Relaxed structures: MgScRhPt

In MgScRhPt, every Mg atom was replaced by Li or Cd. Each began in the structure of MgScRhPt, and the atoms and the lattice relaxed within its symmetry.

MgScRhPt (F-43m), relaxed in PBEsol (our DFT code):
{"group": "F-43m", "cell": {"a": 6.315}, "sites": [["Mg", "4b", 0, 0, 0.5], ["Pt", "4d", 0.25, 0.25, 0.75], ["Rh", "4c", 0.25, 0.25, 0.25], ["Sc", "4a", 0, 0, 0]]}

MgScRhPt (F-43m), relaxed in WC (Quantum ESPRESSO):
{"group": "F-43m", "cell": {"a": 6.324}, "sites": [["Mg", "4b", 0, 0, 0.5], ["Pt", "4d", 0.25, 0.25, 0.75], ["Rh", "4c", 0.25, 0.25, 0.25], ["Sc", "4a", 0, 0, 0]]}

MgScRhPt (F-43m), relaxed in OFR2 (VASP):
{"group": "F-43m", "cell": {"a": 6.322}, "sites": [["Mg", "4b", 0, 0, 0.5], ["Pt", "4d", 0.25, 0.25, 0.75], ["Rh", "4c", 0.25, 0.25, 0.25], ["Sc", "4a", 0, 0, 0]]}

MgScRhPt (F-43m), relaxed in LAK (VASP):
{"group": "F-43m", "cell": {"a": 6.425}, "sites": [["Mg", "4b", 0, 0, 0.5], ["Pt", "4d", 0.25, 0.25, 0.75], ["Rh", "4c", 0.25, 0.25, 0.25], ["Sc", "4a", 0, 0, 0]]}

MgScRhPt (F-43m), relaxed in HSE06 (our DFT code):
{"group": "F-43m", "cell": {"a": 6.342}, "sites": [["Mg", "4b", 0, 0, 0.5], ["Pt", "4d", 0.25, 0.25, 0.75], ["Rh", "4c", 0.25, 0.25, 0.25], ["Sc", "4a", 0, 0, 0]]}

MgScRhPt (F-43m), relaxed in vdW-DF-C09 (SIESTA):
{"group": "F-43m", "cell": {"a": 6.329}, "sites": [["Mg", "4b", 0, 0, 0.5], ["Pt", "4d", 0.25, 0.25, 0.75], ["Rh", "4c", 0.25, 0.25, 0.25], ["Sc", "4a", 0, 0, 0]]}

LiScRhPt (F-43m), relaxed in PBEsol (our DFT code):
{"group": "F-43m", "cell": {"a": 6.159}, "sites": [["Li", "4b", 0, 0, 0.5], ["Pt", "4d", 0.25, 0.25, 0.75], ["Rh", "4c", 0.25, 0.25, 0.25], ["Sc", "4a", 0, 0, 0]]}

LiScRhPt (F-43m), relaxed in WC (Quantum ESPRESSO):
{"group": "F-43m", "cell": {"a": 6.169}, "sites": [["Li", "4b", 0, 0, 0.5], ["Pt", "4d", 0.25, 0.25, 0.75], ["Rh", "4c", 0.25, 0.25, 0.25], ["Sc", "4a", 0, 0, 0]]}

LiScRhPt (F-43m), relaxed in OFR2 (VASP):
{"group": "F-43m", "cell": {"a": 6.178}, "sites": [["Li", "4b", 0, 0, 0.5], ["Pt", "4d", 0.25, 0.25, 0.75], ["Rh", "4c", 0.25, 0.25, 0.25], ["Sc", "4a", 0, 0, 0]]}

LiScRhPt (F-43m), relaxed in LAK (VASP):
{"group": "F-43m", "cell": {"a": 6.303}, "sites": [["Li", "4b", 0, 0, 0.5], ["Pt", "4d", 0.25, 0.25, 0.75], ["Rh", "4c", 0.25, 0.25, 0.25], ["Sc", "4a", 0, 0, 0]]}

LiScRhPt (F-43m), relaxed in HSE06 (our DFT code):
{"group": "F-43m", "cell": {"a": 6.2}, "sites": [["Li", "4b", 0, 0, 0.5], ["Pt", "4d", 0.25, 0.25, 0.75], ["Rh", "4c", 0.25, 0.25, 0.25], ["Sc", "4a", 0, 0, 0]]}

LiScRhPt (F-43m), relaxed in vdW-DF-C09 (SIESTA):
{"group": "F-43m", "cell": {"a": 6.176}, "sites": [["Li", "4b", 0, 0, 0.5], ["Pt", "4d", 0.25, 0.25, 0.75], ["Rh", "4c", 0.25, 0.25, 0.25], ["Sc", "4a", 0, 0, 0]]}

CdScRhPt (F-43m), relaxed in PBEsol (our DFT code):
{"group": "F-43m", "cell": {"a": 6.393}, "sites": [["Cd", "4b", 0, 0, 0.5], ["Pt", "4d", 0.25, 0.25, 0.75], ["Rh", "4c", 0.25, 0.25, 0.25], ["Sc", "4a", 0, 0, 0]]}

CdScRhPt (F-43m), relaxed in WC (Quantum ESPRESSO):
{"group": "F-43m", "cell": {"a": 6.407}, "sites": [["Cd", "4b", 0, 0, 0.5], ["Pt", "4d", 0.25, 0.25, 0.75], ["Rh", "4c", 0.25, 0.25, 0.25], ["Sc", "4a", 0, 0, 0]]}

CdScRhPt (F-43m), relaxed in OFR2 (VASP):
{"group": "F-43m", "cell": {"a": 6.415}, "sites": [["Cd", "4b", 0, 0, 0.5], ["Pt", "4d", 0.25, 0.25, 0.75], ["Rh", "4c", 0.25, 0.25, 0.25], ["Sc", "4a", 0, 0, 0]]}

CdScRhPt (F-43m), relaxed in LAK (VASP):
{"group": "F-43m", "cell": {"a": 6.567}, "sites": [["Cd", "4b", 0, 0, 0.5], ["Pt", "4d", 0.25, 0.25, 0.75], ["Rh", "4c", 0.25, 0.25, 0.25], ["Sc", "4a", 0, 0, 0]]}

CdScRhPt (F-43m), relaxed in HSE06 (our DFT code):
{"group": "F-43m", "cell": {"a": 6.435}, "sites": [["Cd", "4b", 0, 0, 0.5], ["Pt", "4d", 0.25, 0.25, 0.75], ["Rh", "4c", 0.25, 0.25, 0.25], ["Sc", "4a", 0, 0, 0]]}

CdScRhPt (F-43m), relaxed in vdW-DF-C09 (SIESTA):
{"group": "F-43m", "cell": {"a": 6.409}, "sites": [["Cd", "4b", 0, 0, 0.5], ["Pt", "4d", 0.25, 0.25, 0.75], ["Rh", "4c", 0.25, 0.25, 0.25], ["Sc", "4a", 0, 0, 0]]}

LiScRhPt (F-43m), held on the lattice of MgScRhPt, relaxed in r2SCAN (our DFT code):
{"group": "F-43m", "cell": {"a": 6.35}, "sites": [["Li", "4b", 0, 0, 0.5], ["Pt", "4d", 0.25, 0.25, 0.75], ["Rh", "4c", 0.25, 0.25, 0.25], ["Sc", "4a", 0, 0, 0]]}

LiScRhPt (F-43m), held on the lattice of MgScRhPt, relaxed in PBEsol (our DFT code):
{"group": "F-43m", "cell": {"a": 6.315}, "sites": [["Li", "4b", 0, 0, 0.5], ["Pt", "4d", 0.25, 0.25, 0.75], ["Rh", "4c", 0.25, 0.25, 0.25], ["Sc", "4a", 0, 0, 0]]}

LiScRhPt (F-43m), held on the lattice of MgScRhPt, relaxed in WC (Quantum ESPRESSO):
{"group": "F-43m", "cell": {"a": 6.324}, "sites": [["Li", "4b", 0, 0, 0.5], ["Pt", "4d", 0.25, 0.25, 0.75], ["Rh", "4c", 0.25, 0.25, 0.25], ["Sc", "4a", 0, 0, 0]]}

LiScRhPt (F-43m), held on the lattice of MgScRhPt, relaxed in OFR2 (VASP):
{"group": "F-43m", "cell": {"a": 6.322}, "sites": [["Li", "4b", 0, 0, 0.5], ["Pt", "4d", 0.25, 0.25, 0.75], ["Rh", "4c", 0.25, 0.25, 0.25], ["Sc", "4a", 0, 0, 0]]}

LiScRhPt (F-43m), held on the lattice of MgScRhPt, relaxed in LAK (VASP):
{"group": "F-43m", "cell": {"a": 6.425}, "sites": [["Li", "4b", 0, 0, 0.5], ["Pt", "4d", 0.25, 0.25, 0.75], ["Rh", "4c", 0.25, 0.25, 0.25], ["Sc", "4a", 0, 0, 0]]}

LiScRhPt (F-43m), held on the lattice of MgScRhPt, relaxed in HSE06 (our DFT code):
{"group": "F-43m", "cell": {"a": 6.342}, "sites": [["Li", "4b", 0, 0, 0.5], ["Pt", "4d", 0.25, 0.25, 0.75], ["Rh", "4c", 0.25, 0.25, 0.25], ["Sc", "4a", 0, 0, 0]]}

LiScRhPt (F-43m), held on the lattice of MgScRhPt, relaxed in vdW-DF-C09 (SIESTA):
{"group": "F-43m", "cell": {"a": 6.329}, "sites": [["Li", "4b", 0, 0, 0.5], ["Pt", "4d", 0.25, 0.25, 0.75], ["Rh", "4c", 0.25, 0.25, 0.25], ["Sc", "4a", 0, 0, 0]]}
